Relaxed structures: PtCoO2

One point defect at a time was put into PtCoO2: O vacancy; Co vacancy; Pt-on-Co antisite. The perfect cell has 28 atoms. Its lattice was held, and the atoms relaxed.

A neutral O vacancy in PtCoO2 (R-3m), 28-atom cell, relaxed in PBEsol (VASP):
{"group": "R3", "cell": {"a": 7.428, "c": 17.745}, "sites": [["Co", "3a", 0, 0, 0.4997], ["Co", "9b", 0.0462, 0.2288, 0.165], ["Co", "9b", 0.1446, 0.7153, 0.5003], ["O", "3a", 0, 0, 0.8893], ["O", "9b", 0.0458, 0.2387, 0.5542], ["O", "9b", 0.0497, 0.2393, 0.7789], ["O", "9b", 0.1411, 0.7135, 0.1118], ["O", "9b", 0.1453, 0.7142, 0.8864], ["Pt", "3a", 0, 0, 0.0093], ["Pt", "9b", 0.0473, 0.2387, 0.6667], ["Pt", "9b", 0.1429, 0.7138, 0.9998]]}

A neutral Pt-on-Co antisite in PtCoO2 (R-3m), 28-atom cell, relaxed in PBEsol (VASP):
{"group": "R-3", "cell": {"a": 7.428, "c": 17.745}, "sites": [["Co", "18f", 0.0433, 0.2323, 0.6664], ["O", "6c", 0, 0, 0.3886], ["O", "18f", 0.0465, 0.2371, 0.279], ["O", "18f", 0.0503, 0.2524, 0.0566], ["Pt", "3a", 0, 0, 0], ["Pt", "3b", 0, 0, 0.5], ["Pt", "18f", 0.0475, 0.2396, 0.1679]]}
